Relaxed structures: LaN3O6

In LaN3O6, one La atom in 5 was replaced by Sr, Ba or Hf. All runs used one cell of 50 atoms, in which the atoms and the lattice relaxed.

Sr substituting for La in LaN3O6 (R3m), 1 in 5, relaxed in PBEsol:
{"group": "R3m", "cell": {"a": 10.361, "c": 21.371}, "sites": [["La", "3a", 0, 0, 0.1439], ["La", "3a", 0, 0, 0.3458], ["La", "3a", 0, 0, 0.5469], ["La", "3a", 0, 0, 0.7455], ["N", "9b", 0.023, 0.5115, 0.5193], ["N", "9b", 0.0236, 0.5118, 0.7236], ["N", "9b", 0.0255, 0.5128, 0.3199], ["N", "9b", 0.0256, 0.5128, 0.1228], ["N", "9b", 0.0259, 0.513, 0.9229], ["O", "9b", 0.0829, 0.1657, 0.6477], ["O", "9b", 0.0839, 0.1678, 0.4474], ["O", "9b", 0.0841, 0.1682, 0.2462], ["O", "9b", 0.0858, 0.1716, 0.0472], ["O", "9b", 0.086, 0.172, 0.8437], ["O", "9b", 0.1881, 0.3762, 0.6035], ["O", "9b", 0.1911, 0.3821, 0.4071], ["O", "9b", 0.1922, 0.3843, 0.2077], ["O", "9b", 0.1935, 0.387, 0.8037], ["O", "9b", 0.1937, 0.3874, 0.0083], ["Sr", "3a", 0, 0, 0.9438]]}

Ba substituting for La in LaN3O6 (R3m), 1 in 5, relaxed in PBEsol:
{"group": "R3m", "cell": {"a": 10.388, "c": 21.692}, "sites": [["Ba", "3a", 0, 0, 0.944], ["La", "3a", 0, 0, 0.1479], ["La", "3a", 0, 0, 0.3475], ["La", "3a", 0, 0, 0.547], ["La", "3a", 0, 0, 0.7439], ["N", "9b", 0.0195, 0.5098, 0.727], ["N", "9b", 0.0249, 0.5124, 0.5177], ["N", "9b", 0.0255, 0.5128, 0.9244], ["N", "9b", 0.0255, 0.5128, 0.122], ["N", "9b", 0.0272, 0.5136, 0.3143], ["O", "9b", 0.082, 0.1641, 0.6479], ["O", "9b", 0.0839, 0.1678, 0.4481], ["O", "9b", 0.0842, 0.1685, 0.2487], ["O", "9b", 0.0861, 0.1722, 0.8385], ["O", "9b", 0.0879, 0.1757, 0.053], ["O", "9b", 0.1809, 0.3617, 0.5959], ["O", "9b", 0.1898, 0.3797, 0.4064], ["O", "9b", 0.1915, 0.3831, 0.2096], ["O", "9b", 0.1937, 0.3873, 0.0113], ["O", "9b", 0.1958, 0.3917, 0.8047]]}

Hf substituting for La in LaN3O6 (R3m), 1 in 5, spin-polarized, relaxed in PBEsol:
{"group": "R3m", "cell": {"a": 10.183, "c": 20.743}, "sites": [["Hf", "3a", 0, 0, 0.9481], ["La", "3a", 0, 0, 0.1389], ["La", "3a", 0, 0, 0.3424], ["La", "3a", 0, 0, 0.5465], ["La", "3a", 0, 0, 0.7479], ["N", "9b", 0.0092, 0.5046, 0.3263], ["N", "9b", 0.024, 0.512, 0.1235], ["N", "9b", 0.0257, 0.5128, 0.9192], ["N", "9b", 0.0275, 0.5137, 0.5302], ["N", "9b", 0.0335, 0.5168, 0.716], ["O", "9b", 0.0784, 0.1568, 0.0346], ["O", "9b", 0.0802, 0.1604, 0.8585], ["O", "9b", 0.0831, 0.1662, 0.2414], ["O", "9b", 0.0841, 0.1682, 0.4455], ["O", "9b", 0.0921, 0.1842, 0.6449], ["O", "9b", 0.185, 0.3699, 0.8101], ["O", "9b", 0.1923, 0.3847, 0.0018], ["O", "9b", 0.1927, 0.3853, 0.2024], ["O", "9b", 0.1938, 0.3877, 0.4067], ["O", "9b", 0.2052, 0.4104, 0.6104]]}
